Crystal record: Fe2PtNi2 (P4mm)

The starting structure is that of Fe3Ni2 (P4/mmm), with 1/3 of the Fe replaced by Pt in one ordered arrangement.

Method
PBEsol: plane-wave DFT (VASP), gave the structure
MACE-MPA-0: machine-learned potential, relaxed for itself
r2SCAN: meta-GGA DFT (Quantum ESPRESSO), at the PBEsol geometry
TASK: meta-GGA DFT (VASP), at the PBEsol geometry

Computing times, on virtual CPUs of a shared Intel Xeon server
Method | k-points | One run
PBEsol (VASP) | 11×11×2 | not given
r2SCAN (Quantum ESPRESSO) | 11×11×2 | 59 min on 16 CPUs
TASK (VASP) | 11×11×2 | not given
MACE-MPA-0 | n/a | under 1 s on 1 CPU
PBEsol+DMFT (w2dynamics) | 14×14×2 | not given
One run is the wall time to compute the 10-atom cell from scratch, at fixed geometry with those k-points, plus any analysis of its bands, orbitals and charges, which differs between methods. DMFT's k-points and times are for primitive cells, which can have fewer atoms, and one run covers its bands and all the iterations of its loop.

TASK is a meta-GGA for band gaps, whose exchange depends strongly on the kinetic energy density, with LDA correlation. The density of states is a broadened average over interpolated bands, and can be 20% or more from the value at the Fermi level itself. The spins were started parallel, and another order may lie lower.

Structure
The crystal is tetragonal (P4mm). Its primitive cell in extended XYZ format, in Å:
10
Lattice="2.5909 0 0 0 2.5909 0 0 0 17.6156" pbc="T T T"
Fe 0 0 2.071
Fe 0 0 5.418
Fe 0 0 8.768
Fe 0 0 12.114
Ni 1.295 1.295 3.752
Ni 1.295 1.295 7.096
Ni 1.295 1.295 10.441
Ni 1.295 1.295 13.771
Pt 0 0 15.647
Pt 1.295 1.295 0.194

Stability
At 0 K, MACE-MPA-0 finds no imaginary vibration at the zone centre.

Properties
Property | Method and value
Formation energy (eV/atom) | PBEsol gives −0.027, MACE-MPA-0 gives −0.052
Bulk modulus (GPa) | MACE-MPA-0 gives 189
Density of states within 0.4 eV of E_F (states/eV per atom) | PBEsol gives 1.02, r2SCAN gives 0.78, TASK gives 0.77

In Quantum ESPRESSO, PBEsol converged to another spin state. LDA in the program GPAW has no result, as it didn't converge within the allowed steps. The force field EAM has no result, as it relaxes the crystal to another structure.